Computed properties of TaTiB4 (Pmma)

TaTiB4 was modelled from TiB2 (P6/mmm) by making a 2 + 2 superlattice of Ti and Ta (11-20) planes.

How was it computed?
We optimised the atoms and lattice with plane-wave r2SCAN in our DFT code, keeping the symmetry. For comparison we relaxed it with PBEsol (our DFT code).

Computing times, on virtual CPUs of a shared Intel Xeon server
Method | k-points | One run
r2SCAN (our DFT code) | 11×7×6 | 2.4 min on 1 CPU
PBEsol (our DFT code) | 11×7×6 | 55 s on 1 CPU
rSCAN (Quantum ESPRESSO) | 11×7×6 | not given
One run is the wall time to compute the 12-atom cell from scratch, at fixed geometry with those k-points, plus any analysis of its bands, orbitals and charges, which differs between methods.

The resistivity is only the part that phonons cause in a perfect, ordered crystal, by the Boltzmann equation with harmonic phonons and no thermal expansion. In tests, half of 74 compounds measured 1.1 to 2 times r2SCAN's value, or 1.2 to 2.1 times PBEsol's, in part from their defects. A quarter measured more, carbides often several times as much, and a few about a third less than was computed. Spin-orbit coupling is left out, and can matter with Ta: in tests with Ta, W, Re, Ir and Pt, leaving it out put the resistivity 4 to 36% low. The mean over directions is the inverse of the mean conductivity, and is near a polycrystal's value.

What does the calculation predict?
Method | Formation energy (eV/atom) | Volume per atom (Å³) | Resistivity from phonons at 300 K (mean over directions), in μΩ cm | Bulk modulus (GPa)
r2SCAN | −0.936 | 8.81 | 5.86 | n/a
PBEsol | −0.957 | 8.70 | 5.36 | 294

It has no band gap in r2SCAN, and the states at the Fermi level are mainly Ti d and Ta d.

What has been measured?
A sample of this composition has been made, with a cell that fits P6/mmm (Moskowitz et al., 1954).

What is known of its stability?
At 0 K, r2SCAN finds no imaginary vibration in a supercell of 192 atoms.

Where are the atoms?
The crystal is orthorhombic (Pmma). Its primitive cell in extended XYZ format, in Å:
12
Lattice="3.2564 0 0 0 5.3061 0 0 0 6.1205" pbc="T T T"
B 1.628 3.533 6.102
B 1.628 3.542 3.076
B 1.628 0.88 1.549
B 1.628 0.889 4.575
B 1.628 1.773 6.102
B 1.628 1.764 3.076
B 1.628 4.426 1.549
B 1.628 4.417 4.575
Ta 0 0 6.118
Ta 0 2.653 1.533
Ti 0 0 3.06
Ti 0 2.653 4.591